Relaxed structures: TiRh3In2

In TiRh3In2, every Rh atom was replaced by Cu, Pt or Au. Each began in the structure of TiRh3In2, and the atoms and the lattice relaxed within its symmetry.

TiRh3In2 (P4/mmm), relaxed in PBEsol:
{"group": "P4/mmm", "cell": {"a": 3.073, "c": 9.982}, "sites": [["In", "2g", 0, 0, 0.3278], ["Rh", "1d", 0.5, 0.5, 0.5], ["Rh", "2h", 0.5, 0.5, 0.1456], ["Ti", "1a", 0, 0, 0]]}

TiPt3In2 (P4/mmm), held on the lattice of TiRh3In2, relaxed in PBEsol:
{"group": "P4/mmm", "cell": {"a": 3.073, "c": 9.982}, "sites": [["In", "2g", 0, 0, 0.3259], ["Pt", "1d", 0.5, 0.5, 0.5], ["Pt", "2h", 0.5, 0.5, 0.1467], ["Ti", "1a", 0, 0, 0]]}
